Relaxed structures: TaMo8

Biaxial strain was applied to TaMo8 in the (100) plane. Positive strain is tensile. The atoms and the rest of the lattice relaxed, so that the only stress is the imposed one.

TaMo8 (I4/mmm), relaxed in PBEsol (GPAW):
{"group": "I4/mmm", "cell": {"a": 9.431, "c": 3.145}, "sites": [["Mo", "8h", 0.1689, 0.1689, 0.5], ["Mo", "8i", 0, 0.3344, 0], ["Ta", "2a", 0, 0, 0]]}

TaMo8 (I4/mmm), relaxed in optPBE-vdW (VASP):
{"group": "I4/mmm", "cell": {"a": 9.553, "c": 3.185}, "sites": [["Mo", "8h", 0.1689, 0.1689, 0.5], ["Mo", "8i", 0, 0.3344, 0], ["Ta", "2a", 0, 0, 0]]}

TaMo8 (I4/mmm), +0.5% biaxial strain in the (100) plane, relaxed in r2SCAN (VASP):
{"group": "Immm", "cell": {"a": 3.187, "b": 9.474, "c": 9.554}, "sites": [["Mo", "4g", 0, 0.3342, 0], ["Mo", "4i", 0, 0, 0.3344], ["Mo", "8l", 0, 0.3311, 0.3309], ["Ta", "2a", 0, 0, 0]]}

TaMo8 (I4/mmm), +0.5% biaxial strain in the (100) plane, relaxed in PBEsol (GPAW):
{"group": "Immm", "cell": {"a": 3.161, "b": 9.398, "c": 9.478}, "sites": [["Mo", "4g", 0, 0.3343, 0], ["Mo", "4i", 0, 0, 0.3345], ["Mo", "8l", 0, 0.3312, 0.331], ["Ta", "2a", 0, 0, 0]]}

TaMo8 (I4/mmm), +0.5% biaxial strain in the (100) plane, relaxed in optPBE-vdW (VASP):
{"group": "Immm", "cell": {"a": 3.201, "b": 9.52, "c": 9.601}, "sites": [["Mo", "4g", 0, 0.3343, 0], ["Mo", "4i", 0, 0, 0.3344], ["Mo", "8l", 0, 0.3312, 0.3311], ["Ta", "2a", 0, 0, 0]]}

TaMo8 (I4/mmm), +1% biaxial strain in the (100) plane, relaxed in r2SCAN (VASP):
{"group": "Immm", "cell": {"a": 3.203, "b": 9.443, "c": 9.601}, "sites": [["Mo", "4g", 0, 0.3341, 0], ["Mo", "4i", 0, 0, 0.3344], ["Mo", "8l", 0, 0.3311, 0.3309], ["Ta", "2a", 0, 0, 0]]}

TaMo8 (I4/mmm), +1% biaxial strain in the (100) plane, relaxed in PBEsol (GPAW):
{"group": "Immm", "cell": {"a": 3.176, "b": 9.366, "c": 9.526}, "sites": [["Mo", "4g", 0, 0.3343, 0], ["Mo", "4i", 0, 0, 0.3345], ["Mo", "8l", 0, 0.3312, 0.3309], ["Ta", "2a", 0, 0, 0]]}

TaMo8 (I4/mmm), +1% biaxial strain in the (100) plane, relaxed in optPBE-vdW (VASP):
{"group": "Immm", "cell": {"a": 3.217, "b": 9.488, "c": 9.649}, "sites": [["Mo", "4g", 0, 0.3342, 0], ["Mo", "4i", 0, 0, 0.3345], ["Mo", "8l", 0, 0.3312, 0.331], ["Ta", "2a", 0, 0, 0]]}

TaMo8 (I4/mmm), +1.5% biaxial strain in the (100) plane, relaxed in r2SCAN (VASP):
{"group": "Immm", "cell": {"a": 3.219, "b": 9.413, "c": 9.649}, "sites": [["Mo", "4g", 0, 0.334, 0], ["Mo", "4i", 0, 0, 0.3345], ["Mo", "8l", 0, 0.3312, 0.3308], ["Ta", "2a", 0, 0, 0]]}

TaMo8 (I4/mmm), +1.5% biaxial strain in the (100) plane, relaxed in PBEsol (GPAW):
{"group": "Immm", "cell": {"a": 3.192, "b": 9.335, "c": 9.573}, "sites": [["Mo", "4g", 0, 0.3342, 0], ["Mo", "4i", 0, 0, 0.3346], ["Mo", "8l", 0, 0.3313, 0.3309], ["Ta", "2a", 0, 0, 0]]}

TaMo8 (I4/mmm), +1.5% biaxial strain in the (100) plane, relaxed in optPBE-vdW (VASP):
{"group": "Immm", "cell": {"a": 3.233, "b": 9.456, "c": 9.697}, "sites": [["Mo", "4g", 0, 0.3342, 0], ["Mo", "4i", 0, 0, 0.3346], ["Mo", "8l", 0, 0.3313, 0.3309], ["Ta", "2a", 0, 0, 0]]}

TaMo8 (I4/mmm), +1.5% biaxial strain in the (100) plane, other dimensions held, relaxed in r2SCAN (VASP):
{"group": "Immm", "cell": {"a": 3.219, "b": 9.506, "c": 9.649}, "sites": [["Mo", "4g", 0, 0.3342, 0], ["Mo", "4i", 0, 0, 0.3345], ["Mo", "8l", 0, 0.331, 0.3308], ["Ta", "2a", 0, 0, 0]]}

TaMo8 (I4/mmm), +1.5% biaxial strain in the (100) plane, other dimensions held, relaxed in PBEsol (GPAW):
{"group": "Immm", "cell": {"a": 3.192, "b": 9.431, "c": 9.573}, "sites": [["Mo", "4g", 0, 0.3343, 0], ["Mo", "4i", 0, 0, 0.3346], ["Mo", "8l", 0, 0.3312, 0.3309], ["Ta", "2a", 0, 0, 0]]}

TaMo8 (I4/mmm), +1.5% biaxial strain in the (100) plane, other dimensions held, relaxed in optPBE-vdW (VASP):
{"group": "Immm", "cell": {"a": 3.233, "b": 9.553, "c": 9.697}, "sites": [["Mo", "4g", 0, 0.3343, 0], ["Mo", "4i", 0, 0, 0.3345], ["Mo", "8l", 0, 0.3312, 0.3309], ["Ta", "2a", 0, 0, 0]]}
